Relaxed structures: SiSn

The amount of Ga in SiSn was varied, by putting it in place of one Si atom (next to 3 Si and 1 Sn) in cells of 32 and 8 atoms. In each cell the atoms and the lattice relaxed.

Ga substituting for Si (next to 3 Si and 1 Sn) in SiSn (R3m), 6.25% Ga, relaxed in PBEsol:
{"group": "R3m", "cell": {"a": 8.406, "c": 42.119}, "sites": [["Ga", "3a", 0, 0, 0.9474], ["Si", "3a", 0, 0, 0.4331], ["Si", "3a", 0, 0, 0.6272], ["Si", "3a", 0, 0, 0.6831], ["Si", "9b", 0.0037, 0.5018, 0.9456], ["Si", "9b", 0.167, 0.334, 0.7654], ["Si", "9b", 0.168, 0.3359, 0.9604], ["Si", "9b", 0.1688, 0.3376, 0.0162], ["Sn", "3a", 0, 0, 0.1204], ["Sn", "3a", 0, 0, 0.1873], ["Sn", "3a", 0, 0, 0.372], ["Sn", "3a", 0, 0, 0.8852], ["Sn", "9b", 0.1669, 0.3338, 0.4533], ["Sn", "9b", 0.1675, 0.3351, 0.7036], ["Sn", "9b", 0.1682, 0.3364, 0.217], ["Sn", "9b", 0.1694, 0.3387, 0.5199]]}

Ga substituting for Si (next to 3 Si and 1 Sn) in SiSn (R3m), 25% Ga, relaxed in PBEsol:
8
Lattice="0 0 -4.1994 0.6338 -3.5811 2.0997 -14.4263 -0.0911 0" pbc="T T T"
Si -8.449 -2.726 -2.1
Si -6.143 -2.318 -2.1
Sn -12.017 -0.896 -2.1
Ga -9.371 -0.427 -2.1
Sn -1.576 -2.741 0
Sn -13.225 -2.341 0
Sn -5.436 -0.962 0
Si -2.877 -0.509 0
